Monoclinic MnRuP4 from first principles

MnRuP4 was derived from MnRuAs4 (P2/m) by replacing As by P.

How was it computed?
Structure relaxed by r2SCAN in the program VASP. Relaxed separately: PBEsol (VASP).

Computing times, on virtual CPUs of a shared Intel Xeon server
Method | k-points | One run
r2SCAN (VASP) | 6×12×6 | not given
PBEsol (VASP) | 6×12×6 | not given
MS-PBEl (VASP) | 6×12×6 | not given
PBEsol+DMFT (w2dynamics) | 12×8×6 | 12 min on 8 CPUs
One run is the wall time to compute the 6-atom cell from scratch, at fixed geometry with those k-points, plus any analysis of its bands, orbitals and charges, which differs between methods. DMFT's k-points and times are for primitive cells, which can have fewer atoms, and one run covers its bands and all the iterations of its loop.

r2SCAN tends to overstate a metal's moments. The formation energy's elemental references include antiferromagnetic fcc Mn and orthorhombic P. Bulk MnRuP4 (MnRuP4) was computed with parallel spins. At its relaxed geometry under PBEsol, the lower of two antiparallel starts ends within 15 meV per magnetic atom, so the true order is left open. That test may not hold for r2SCAN, which finds much larger moments.

Where are the atoms?
The crystal is monoclinic (P2/m). Its primitive cell in JSON:
{"lattice_angstrom": [[5.0724, 0.0, -0.0005], [0.0, 2.8278, 0.0], [-0.046, 0.0, 5.8482]], "species": ["Mn", "P", "P", "P", "P", "Ru"], "fractional": [[0.0, 0.0, 0.0], [0.1614, 0.0, 0.6294], [0.8386, 0.0, 0.3706], [0.3269, 0.5, 0.1225], [0.6731, 0.5, 0.8775], [0.5, 0.5, 0.5]]}

What does the calculation predict?
Property | r2SCAN | PBEsol
Formation energy (eV/atom) | −0.515 | −0.607
Spin moment per atom (μB) | 0.17 | 0.16
Volume per atom (Å³) | 13.98 | 13.62

It has no band gap in r2SCAN, and the states at the Fermi level are mainly Mn d. r2SCAN in the program GPAW has no result, as it didn't converge within the allowed steps. The hybrid HSE06 in the program VASP has no result, as it failed a test of convergence. Dynamical mean-field theory (PBEsol+DMFT in w2dynamics; U = 6 eV and J = 0.76 eV on Mn d; U = 4.7 eV and J = 0.62 eV on Ru d; a static U of 2 eV on P p) describes the paramagnet at 600 K. Such results depend on U and J, and some true Mott insulators stay metals. The paramagnet is a metal whose quasiparticles are damped, so its mass enhancement is rough. It has a mass enhancement of 2.3 and unscreened d moments of up to 1.1 μB.

What is known of its stability?
At 0 K, the machine-learned potential PET-OMat-S finds no imaginary vibration in a supercell of 24 atoms.